Computed properties of Ca2ScN3 (Immm)

Ca2ScN3 was modelled from Ca2ScO3 (Immm) by replacing O by N.

We optimised the atoms and lattice with plane-wave r2SCAN in our DFT code, keeping the symmetry. For comparison we relaxed it with PBEsol (our DFT code).

Computing times, on virtual CPUs of a shared AMD EPYC server
Method | k-points | One run
r2SCAN (our DFT code) | 11×11×11 | 64 s on 1 CPU
PBEsol (our DFT code) | 11×11×11 | 49 s on 1 CPU
rSCAN (VASP) | 11×11×11 | not given
MS1 (VASP) | 11×11×11 | not given
One run is the wall time to compute the 6-atom cell from scratch, at fixed geometry with those k-points, plus any analysis of its bands, orbitals and charges, which differs between methods.

The plasma energy is the unscreened one, from the bands' slopes on the Fermi surface, which was sampled on a fine grid of its own, and not on the k-mesh. It is not the plasmon's energy, which is shifted by transitions between bands. Among metals that have been measured, Drude fits to optical data mostly come within 10% of such values for simple and noble metals. They are up to about 40% lower for transition metals and their compounds, and lower still for strongly correlated ones. The mean over directions is a root mean square. The resistivity is only the part that phonons cause in a perfect, ordered crystal, by the Boltzmann equation with harmonic phonons and no thermal expansion. In tests, half of 74 compounds measured 1.1 to 2 times r2SCAN's value, or 1.2 to 2.1 times PBEsol's, in part from their defects. A quarter measured more, carbides often several times as much, and a few about a third less than was computed. The mean over directions is the inverse of the mean conductivity, and is near a polycrystal's value. A review of the runs doubts the resistivity from phonons at 300 K (mean over directions) and Drude plasma energy (mean over directions), as a missing or small moment may come from starting with too little spin, or none.

The crystal is orthorhombic (Immm). Its primitive cell in POSCAR format:
Ca2ScN3
1.0
-3.3449 0 0
0 4.7929 0
1.6724 -2.3965 -5.1305
N Ca Sc
3 2 1
Direct
0 0.5 0
0.3561 0.8561 0.7122
0.6439 0.1439 0.2878
0.6686 0.6686 0.3371
0.3314 0.3314 0.6629
0 0 0

Formation energy (eV/atom): r2SCAN gives −0.951, PBEsol gives −0.897
Volume per atom (Å³): r2SCAN gives 13.71, PBEsol gives 13.37
Resistivity from phonons at 300 K (mean over directions), in μΩ cm: r2SCAN gives 32.5, PBEsol gives 29.4
Drude plasma energy (mean over directions), in eV: r2SCAN gives 3.66, PBEsol gives 3.82

It has no band gap in r2SCAN, and the states at the Fermi level are mainly N p. Local-orbital LDA in the program SIESTA disagrees on the formation energy, giving −1.435 eV/atom. The hybrid HSE12 in our DFT code has no result, as it relaxes the crystal to another structure. The hybrid HSE06 in our DFT code has no result, as it relaxes the crystal to another structure.

At 0 K, r2SCAN finds no imaginary vibration in a supercell of 384 atoms.